Relaxed structures: PbS

One point defect at a time was put into PbS: Pb vacancy; H interstitial; Cu interstitial. The perfect cell has 32 atoms. Its lattice was held, and the atoms relaxed.

A neutral H interstitial in PbS (Fm-3m), 32-atom cell, relaxed in PBE (GPAW):
33
Lattice="3.4638 -9.797 0 -3.4638 -4.8985 -8.4845 3.4638 4.8985 -8.4845" pbc="T T T"
S 1.78 -8.55 -14.838
Pb 0.046 -3.708 -14.79
S 1.766 -4.882 -12.754
Pb 0.042 -7.324 -12.683
S -1.692 -2.431 -12.718
Pb 0.052 0.009 -12.726
Pb 3.49 -6.037 -10.749
Pb 0.04 -10.987 -10.589
S 1.785 -8.572 -10.606
S -1.708 -6.124 -10.604
Pb 0.042 -3.724 -10.607
S 1.779 -1.243 -10.619
Pb 0.047 -14.579 -8.48
S -1.703 -9.781 -8.487
Pb 0.064 -7.344 -8.49
S 1.784 -4.895 -8.484
S -1.708 -2.485 -8.489
Pb 3.516 -2.453 -8.491
Pb 0.007 -0.251 -8.515
S 1.776 2.476 -8.512
H 3.892 -7.484 -8.305
Pb 0.045 -10.968 -6.38
S 1.8 -8.558 -6.388
S -1.703 -6.128 -6.377
Pb 0.041 -3.708 -6.379
S 1.772 -1.24 -6.373
Pb 3.475 -5.975 -6.174
Pb 0.046 -7.356 -4.298
S -1.688 -2.435 -4.255
Pb 0.051 0.011 -4.261
S 1.758 -4.876 -4.215
Pb 0.046 -3.731 -2.212
S 1.776 -8.565 -2.138

A neutral Cu interstitial in PbS (Fm-3m), 32-atom cell, relaxed in PBE (GPAW):
{"group": "I-43m", "cell": {"a": 11.999}, "sites": [["Cu", "2a", 0, 0, 0], ["Pb", "8c", 0.1399, 0.1399, 0.8601], ["Pb", "24g", 0.1211, 0.1211, 0.3713], ["S", "8c", 0.1175, 0.1175, 0.1175], ["S", "24g", 0.1181, 0.373, 0.373]]}
